Relaxed structures: Sr2RuFeO6

A uniaxial stress strained Sr2RuFeO6 along [110]. Positive strain is tensile. Indices refer to the conventional cell of the ordered crystal (P4/mmm). On the cubic axes of the simpler crystal in which Fe and Ru aren't told apart, [110] is of the type <100>. The atoms and the rest of the lattice relaxed, so that the only stress is the imposed one.

Sr2RuFeO6 (P4/mmm), spin-polarized, unstable to distortion according to a learned potential, relaxed in PBEsol (Quantum ESPRESSO):
{"group": "P4/mmm", "cell": {"a": 5.514, "c": 3.797}, "sites": [["Fe", "1d", 0.5, 0.5, 0.5], ["O", "1a", 0, 0, 0], ["O", "1c", 0.5, 0.5, 0], ["O", "4k", 0.2518, 0.2518, 0.5], ["Ru", "1b", 0, 0, 0.5], ["Sr", "2f", 0, 0.5, 0]]}

Sr2RuFeO6 (P4/mmm), spin-polarized, unstable to distortion according to a learned potential, relaxed in revPBE+U (VASP) (doubtful):
{"group": "P4/mmm", "cell": {"a": 5.674, "c": 3.966}, "sites": [["Fe", "1d", 0.5, 0.5, 0.5], ["O", "1a", 0, 0, 0], ["O", "1c", 0.5, 0.5, 0], ["O", "4k", 0.2438, 0.2438, 0.5], ["Ru", "1b", 0, 0, 0.5], ["Sr", "2f", 0, 0.5, 0]]}

Sr2RuFeO6 (P4/mmm), +0.75% uniaxial strain along [110], spin-polarized, relaxed in PBEsol (Quantum ESPRESSO):
{"group": "Cmmm", "cell": {"a": 7.779, "b": 7.856, "c": 3.79}, "sites": [["Fe", "2c", 0, 0.5, 0.5], ["O", "2a", 0, 0, 0], ["O", "2b", 0, 0.5, 0], ["O", "4h", 0.2478, 0.5, 0.5], ["O", "4j", 0, 0.251, 0.5], ["Ru", "2d", 0, 0, 0.5], ["Sr", "4e", 0.25, 0.25, 0]]}

Sr2RuFeO6 (P4/mmm), +1.5% uniaxial strain along [110], spin-polarized, relaxed in PBEsol (Quantum ESPRESSO):
{"group": "Cmmm", "cell": {"a": 7.762, "b": 7.914, "c": 3.783}, "sites": [["Fe", "2c", 0, 0.5, 0.5], ["O", "2a", 0, 0, 0], ["O", "2b", 0, 0.5, 0], ["O", "4h", 0.2474, 0.5, 0.5], ["O", "4j", 0, 0.2501, 0.5], ["Ru", "2d", 0, 0, 0.5], ["Sr", "4e", 0.25, 0.25, 0]]}
